Relaxed structures: Sn4SSe2Te

Biaxial strain was applied to Sn4SSe2Te in the (001) plane. Positive strain is tensile. Indices refer to the conventional cell of the ordered crystal (Pmm2). The atoms and the rest of the lattice relaxed, so that the only stress is the imposed one.

Sn4SSe2Te (Pmm2), -2% biaxial strain in the (001) plane, relaxed in PBEsol (GPAW):
{"group": "Pmm2", "cell": {"a": 4.125, "b": 5.888, "c": 8.617}, "sites": [["S", "1b", 0, 0.5, 0.492], ["Se", "1b", 0, 0.5, 0.9921], ["Se", "1c", 0.5, 0, 0.7436], ["Sn", "1a", 0, 0, 0.5099], ["Sn", "1a", 0, 0, 0.9853], ["Sn", "1d", 0.5, 0.5, 0.2767], ["Sn", "1d", 0.5, 0.5, 0.7572], ["Te", "1c", 0.5, 0, 0.2431]]}

Sn4SSe2Te (Pmm2), -1% biaxial strain in the (001) plane, relaxed in PBEsol (GPAW):
{"group": "Pmm2", "cell": {"a": 4.167, "b": 5.949, "c": 8.551}, "sites": [["S", "1b", 0, 0.5, 0.4917], ["Se", "1b", 0, 0.5, 0.9918], ["Se", "1c", 0.5, 0, 0.744], ["Sn", "1a", 0, 0, 0.5104], ["Sn", "1a", 0, 0, 0.9856], ["Sn", "1d", 0.5, 0.5, 0.276], ["Sn", "1d", 0.5, 0.5, 0.7566], ["Te", "1c", 0.5, 0, 0.2439]]}

Sn4SSe2Te (Pmm2), +1% biaxial strain in the (001) plane, relaxed in PBEsol (GPAW):
{"group": "Pmm2", "cell": {"a": 4.251, "b": 6.069, "c": 8.426}, "sites": [["S", "1b", 0, 0.5, 0.4913], ["Se", "1b", 0, 0.5, 0.9913], ["Se", "1c", 0.5, 0, 0.7445], ["Sn", "1a", 0, 0, 0.5113], ["Sn", "1a", 0, 0, 0.9857], ["Sn", "1d", 0.5, 0.5, 0.2751], ["Sn", "1d", 0.5, 0.5, 0.756], ["Te", "1c", 0.5, 0, 0.2449]]}

Sn4SSe2Te (Pmm2), +2% biaxial strain in the (001) plane, relaxed in PBEsol (GPAW):
{"group": "Pmm2", "cell": {"a": 4.293, "b": 6.129, "c": 8.366}, "sites": [["S", "1b", 0, 0.5, 0.4911], ["Se", "1b", 0, 0.5, 0.9909], ["Se", "1c", 0.5, 0, 0.7446], ["Sn", "1a", 0, 0, 0.5117], ["Sn", "1a", 0, 0, 0.9857], ["Sn", "1d", 0.5, 0.5, 0.2749], ["Sn", "1d", 0.5, 0.5, 0.7558], ["Te", "1c", 0.5, 0, 0.2453]]}

Sn4SSe2Te (Pmm2), +2% biaxial strain in the (001) plane, other dimensions held, relaxed in PBEsol (GPAW):
{"group": "Pmm2", "cell": {"a": 4.293, "b": 6.129, "c": 8.488}, "sites": [["S", "1b", 0, 0.5, 0.4886], ["Se", "1b", 0, 0.5, 0.9882], ["Se", "1c", 0.5, 0, 0.7433], ["Sn", "1a", 0, 0, 0.5118], ["Sn", "1a", 0, 0, 0.9862], ["Sn", "1d", 0.5, 0.5, 0.2787], ["Sn", "1d", 0.5, 0.5, 0.7592], ["Te", "1c", 0.5, 0, 0.244]]}
